Relaxed structures: VCo2Al

One point defect at a time was put into VCo2Al: V vacancy; Co vacancy. The perfect cell has 32 atoms. Its lattice was held, and the atoms relaxed.

VCo2Al (Fm-3m), spin-polarized, relaxed in r2SCAN:
{"group": "Fm-3m", "cell": {"a": 5.72}, "sites": [["Al", "4a", 0, 0, 0], ["Co", "8c", 0.25, 0.25, 0.25], ["V", "4b", 0, 0, 0.5]]}

A neutral V vacancy in VCo2Al (Fm-3m), 32-atom cell, spin-polarized, relaxed in r2SCAN:
{"group": "Fm-3m", "cell": {"a": 11.439}, "sites": [["Al", "8c", 0.25, 0.25, 0.25], ["Al", "24e", 0, 0, 0.2553], ["Co", "32f", 0.1244, 0.1244, 0.1244], ["Co", "32f", 0.1288, 0.1288, 0.3712], ["V", "4a", 0, 0, 0], ["V", "24d", 0, 0.25, 0.25]]}

A neutral V vacancy in VCo2Al (Fm-3m), 32-atom cell, spin-polarized, relaxed in PBEsol:
{"group": "Fm-3m", "cell": {"a": 11.37}, "sites": [["Al", "8c", 0.25, 0.25, 0.25], ["Al", "24e", 0, 0, 0.2551], ["Co", "32f", 0.1241, 0.1241, 0.1241], ["Co", "32f", 0.1286, 0.1286, 0.3714], ["V", "4a", 0, 0, 0], ["V", "24d", 0, 0.25, 0.25]]}

A neutral Co vacancy in VCo2Al (Fm-3m), 32-atom cell, spin-polarized, relaxed in r2SCAN:
{"group": "F-43m", "cell": {"a": 11.439}, "sites": [["Al", "16e", 0.1215, 0.1215, 0.1215], ["Al", "16e", 0.1255, 0.1255, 0.6255], ["Co", "4b", 0, 0, 0.5], ["Co", "4c", 0.25, 0.25, 0.25], ["Co", "4d", 0.25, 0.25, 0.75], ["Co", "24f", 0, 0, 0.2519], ["Co", "24g", 0.0006, 0.25, 0.25], ["V", "16e", 0.1224, 0.1224, 0.8776], ["V", "16e", 0.1255, 0.1255, 0.3745]]}

A neutral Co vacancy in VCo2Al (Fm-3m), 32-atom cell, spin-polarized, relaxed in PBEsol:
{"group": "F-43m", "cell": {"a": 11.37}, "sites": [["Al", "16e", 0.1205, 0.1205, 0.1205], ["Al", "16e", 0.1257, 0.1257, 0.6257], ["Co", "4b", 0, 0, 0.5], ["Co", "4c", 0.25, 0.25, 0.25], ["Co", "4d", 0.25, 0.25, 0.75], ["Co", "24f", 0, 0, 0.2531], ["Co", "24g", 0.0012, 0.25, 0.25], ["V", "16e", 0.1227, 0.1227, 0.8773], ["V", "16e", 0.1255, 0.1255, 0.3745]]}
